Relaxed structures: InGaAl2Se6

One point defect at a time was put into InGaAl2Se6: Se vacancy (site 2 of 6); Se vacancy (site 5 of 6); Ga interstitial. The perfect cell has 30 atoms. Its lattice was held, and the atoms relaxed.

InGaAl2Se6 (P1), relaxed in PBEsol (GPAW):
30
Lattice="-6.1355 3.836 0.0005 6.1355 7.672 -0.0005 0.0258 -3.836 -10.9751" pbc="T T T"
Se -3.925 0.001 -9.176
Se 2.211 0.001 -9.177
Se 2.211 3.837 -9.177
Ga -0.224 -0.001 -9.032
Ga -0.224 3.835 -9.032
Ga -0.224 7.671 -9.032
Se -0.723 -1.919 -7.542
In -3.342 1.919 -7.496
Se -0.723 1.917 -7.542
In 2.793 1.919 -7.496
Se -0.723 5.753 -7.542
In 2.793 5.755 -7.496
Se -4.333 1.921 -5.191
Se 1.803 1.921 -5.192
Se 1.803 5.757 -5.192
Se -1.121 0.001 -3.764
Se -1.121 3.837 -3.764
Se -1.121 7.673 -3.764
Al -2.654 1.919 -3.578
Al -2.654 5.755 -3.578
Al 3.481 5.755 -3.578
Al 0.413 0 -1.805
Al 0.413 3.836 -1.805
Al 0.413 7.672 -1.805
Se 1.946 1.918 -1.623
Se 1.946 5.754 -1.623
Se 1.946 9.59 -1.623
Se -1.26 3.833 -0.18
Se -1.26 7.669 -0.18
Se 4.876 7.669 -0.181

A neutral Se vacancy (site 2 of 6) in InGaAl2Se6 (P1), 30-atom cell, relaxed in PBEsol (GPAW):
29
Lattice="-6.1355 3.836 0.0005 6.1355 7.672 -0.0005 0.0258 -3.836 -10.9751" pbc="T T T"
Ga -0.154 7.693 -9.608
Se 2.282 3.824 -9.256
Se -3.804 0.035 -9.137
Se 2.231 -0.017 -9.148
Ga -0.165 3.829 -9.106
Ga -0.209 -0.031 -9.043
Se -0.619 5.893 -7.854
Se -0.652 -2.101 -7.795
Se -0.701 1.927 -7.608
In 2.912 1.937 -7.549
In 2.87 5.73 -7.546
In -3.35 1.924 -7.419
Se 1.842 1.93 -5.27
Se 1.872 5.825 -5.235
Se -4.349 1.927 -5.106
Se -1.145 3.823 -3.782
Se -1.169 7.674 -3.788
Al -2.693 5.727 -3.583
Al 3.437 5.742 -3.513
Al -2.748 1.996 -3.419
Se -1.246 0.044 -3.191
Al 0.4 3.799 -1.841
Al 0.356 7.697 -1.846
Se 1.931 1.914 -1.594
Se 1.853 5.753 -1.614
Se 1.824 9.622 -1.492
Al 0.272 0.064 -1.224
Se -1.239 3.566 -0.206
Se -1.301 7.745 -0.213

A neutral Se vacancy (site 5 of 6) in InGaAl2Se6 (P1), 30-atom cell, relaxed in PBEsol (GPAW):
29
Lattice="-6.1355 3.836 0.0005 6.1355 7.672 -0.0005 0.0258 -3.836 -10.9751" pbc="T T T"
Se 2.152 3.858 -9.213
Se -3.939 0.024 -9.137
Se 2.151 -0.008 -9.126
Ga -0.253 7.657 -9.062
Ga -0.288 0.006 -9.002
Ga -0.291 3.857 -9.007
Se -0.734 -1.944 -7.538
Se -0.815 1.927 -7.496
In 2.765 1.963 -7.521
In 2.777 5.734 -7.501
Se -0.762 5.781 -7.525
In -3.462 1.929 -7.412
Se 1.804 1.892 -5.206
Se 1.714 5.837 -5.245
Se -4.189 1.925 -4.952
Al -2.056 1.907 -4.08
Se -0.997 -0.193 -3.813
Se -0.928 3.971 -3.767
Se -1.251 7.716 -3.7
Al 3.348 5.78 -3.589
Al -2.696 5.739 -3.529
Al -5.672 3.296 -1.765
Al 0.348 8.111 -1.775
Al 0.526 3.823 -1.723
Se -4.251 5.544 -1.652
Se 1.855 5.946 -1.65
Se -1.246 3.829 -0.186
Se 4.895 7.725 -0.221
Se -1.307 7.611 -0.149

A neutral Ga interstitial in InGaAl2Se6 (P1), 30-atom cell, relaxed in PBEsol (GPAW):
31
Lattice="-6.1355 3.836 0.0005 6.1355 7.672 -0.0005 0.0258 -3.836 -10.9751" pbc="T T T"
Se -3.983 -0.182 -9.34
Ga -0.332 7.519 -9.284
Ga -0.208 -0.09 -9.196
Se 2.203 0.063 -9.17
Se 2.213 3.518 -9.097
Ga -0.158 3.818 -8.986
Se -0.753 -2.031 -7.802
In -3.438 1.78 -7.742
Se -0.804 1.795 -7.714
In 2.752 5.591 -7.675
Se -0.86 5.73 -7.685
In 2.425 1.656 -6.921
Se -4.374 2.286 -5.464
Se 1.773 5.659 -5.364
Se -1.048 3.834 -4.161
Se -0.973 7.908 -4.124
Se -1.249 0.096 -3.956
Se 1.612 1.894 -4.004
Al -2.703 2.049 -3.843
Al 3.449 5.829 -3.758
Al -2.187 5.859 -3.49
Al 0.593 3.651 -2.239
Al 0.519 0.267 -2.051
Al 0.453 7.795 -2.112
Se -4.181 2.066 -1.862
Se 1.866 5.765 -1.834
Ga -2.111 5.849 -1.088
Se 1.614 2.07 -0.595
Se 4.862 7.576 -0.496
Se -1.218 3.702 -0.429
Se -1.131 7.923 -0.256
